Crystal record: MgGd4Pt (F-43m)

The starting structure is that of MgNd4Rh (F-43m), with Nd replaced by Gd, and Rh replaced by Pt.

VASP relaxed the atoms and the lattice in PBE+U, with PBE PAW potentials (Mg, Gd, Pt), a 520 eV cutoff, Gaussian smearing of 0.1 eV, U = 6 eV on Gd f and 3×3×3 k-points along the computed cell's own vectors. The spins are collinear and spin–orbit coupling is left out, so no moment has an orbital part. An atom's moment is the part within a sphere round it, so the atoms' moments needn't add up to the cell's.

Computing times, on virtual CPUs of a shared Intel Xeon server
Method | k-points | Work | Runs | Total CPU time
PBE+U (VASP) | 3×3×3 | 1 cell of 24 atoms, relaxed | 2 | 7.4 h
A total includes any relaxation, mostly from another method's geometry, and further runs for band edges, spin states, other properties or references, whose cells and meshes can differ.

The PBE+U formation energy is against the pure elements, each relaxed by the same method, and has no fitted corrections. In a test on known compounds, such values lay typically 0.05 eV per atom from measured enthalpies, and over 0.18 in one case of ten. It doesn't show whether the crystal is stable against other compounds.

The crystal is cubic, F-43m (No. 216), with a = 14.053 Å. These and the sites are of the conventional cell, and the computed one has 24 atoms.

Element | Site | Position | Spin moment in PBE+U (μB)
Mg | 16e | 0.0789, 0.0789, 0.5789 | 0.00
Gd | 16e | 0.1527, 0.1527, 0.3473 | 7.03
Gd | 24f | 0, 0, 0.1901 | 7.00
Gd | 24g | 0.0662, 1/4, 3/4 | 7.08
Pt | 16e | 0.1417, 0.1417, 0.1417 | −0.01

Net spin moment of the 24-atom cell: PBE+U gives 121.76 μB
Formation energy: PBE+U gives −0.462 eV/atom
Volume: PBE+U gives 28.91 Å³ per atom

In PBE+U the state given has parallel spins, and no gap or one of under 0.1 eV. Its spins started with sizes of 7 μB on Gd. The crystal was relaxed from a start with parallel spins. No other order was tried, so the true one is left open. The relaxation kept the symmetry of the atoms and their starting spins. Any distortions of under 0.02 Å were then averaged out.